Relaxed structures: BaSr2Ti3O9

In BaSr2Ti3O9, every Ti atom was replaced by Zr, Nb or Hf. Each began in the structure of BaSr2Ti3O9, and the atoms and the lattice relaxed within its symmetry.

BaSr2Ti3O9 (P-3m1), relaxed in AM05 (SIESTA):
{"group": "P-3m1", "cell": {"a": 5.553, "c": 6.794}, "sites": [["Ba", "1b", 0, 0, 0.5], ["O", "3f", 0, 0.5, 0.5], ["O", "6i", 0.1681, 0.3363, 0.8368], ["Sr", "2d", "1/3", "2/3", 0.1646], ["Ti", "1a", 0, 0, 0], ["Ti", "2d", "1/3", "2/3", 0.6679]]}

BaSr2Zr3O9 (P-3m1), unstable to distortion according to a learned potential, relaxed in AM05 (SIESTA):
{"group": "P-3m1", "cell": {"a": 5.874, "c": 7.192}, "sites": [["Ba", "1b", 0, 0, 0.5], ["O", "3f", 0, 0.5, 0.5], ["O", "6i", 0.1684, 0.3368, 0.837], ["Sr", "2d", "1/3", "2/3", 0.1578], ["Zr", "1a", 0, 0, 0], ["Zr", "2d", "1/3", "2/3", 0.6661]]}

BaSr2Nb3O9 (P-3m1), relaxed in r2SCAN (VASP):
{"group": "P-3m1", "cell": {"a": 5.743, "c": 7.024}, "sites": [["Ba", "1b", 0, 0, 0.5], ["Nb", "1a", 0, 0, 0], ["Nb", "2d", "1/3", "2/3", 0.6673], ["O", "3f", 0, 0.5, 0.5], ["O", "6i", 0.1681, 0.3362, 0.8367], ["Sr", "2d", "1/3", "2/3", 0.1632]]}

BaSr2Nb3O9 (P-3m1), relaxed in AM05 (SIESTA):
{"group": "P-3m1", "cell": {"a": 5.719, "c": 6.998}, "sites": [["Ba", "1b", 0, 0, 0.5], ["Nb", "1a", 0, 0, 0], ["Nb", "2d", "1/3", "2/3", 0.6673], ["O", "3f", 0, 0.5, 0.5], ["O", "6i", 0.1681, 0.3362, 0.8366], ["Sr", "2d", "1/3", "2/3", 0.1632]]}

BaSr2Hf3O9 (P-3m1), unstable to distortion according to a learned potential, relaxed in AM05 (SIESTA):
{"group": "P-3m1", "cell": {"a": 5.83, "c": 7.136}, "sites": [["Ba", "1b", 0, 0, 0.5], ["Hf", "1a", 0, 0, 0], ["Hf", "2d", "1/3", "2/3", 0.6664], ["O", "3f", 0, 0.5, 0.5], ["O", "6i", 0.1682, 0.3365, 0.8367], ["Sr", "2d", "1/3", "2/3", 0.1596]]}

BaSr2Zr3O9 (P-3m1), held on the lattice of BaSr2Ti3O9, relaxed in r2SCAN (VASP):
{"group": "P-3m1", "cell": {"a": 5.577, "c": 6.824}, "sites": [["Ba", "1b", 0, 0, 0.5], ["O", "3f", 0, 0.5, 0.5], ["O", "6i", 0.1689, 0.3378, 0.838], ["Sr", "2d", "1/3", "2/3", 0.1624], ["Zr", "1a", 0, 0, 0], ["Zr", "2d", "1/3", "2/3", 0.6669]]}

BaSr2Zr3O9 (P-3m1), held on the lattice of BaSr2Ti3O9, relaxed in AM05 (SIESTA):
{"group": "P-3m1", "cell": {"a": 5.553, "c": 6.794}, "sites": [["Ba", "1b", 0, 0, 0.5], ["O", "3f", 0, 0.5, 0.5], ["O", "6i", 0.169, 0.3381, 0.8383], ["Sr", "2d", "1/3", "2/3", 0.1624], ["Zr", "1a", 0, 0, 0], ["Zr", "2d", "1/3", "2/3", 0.6668]]}
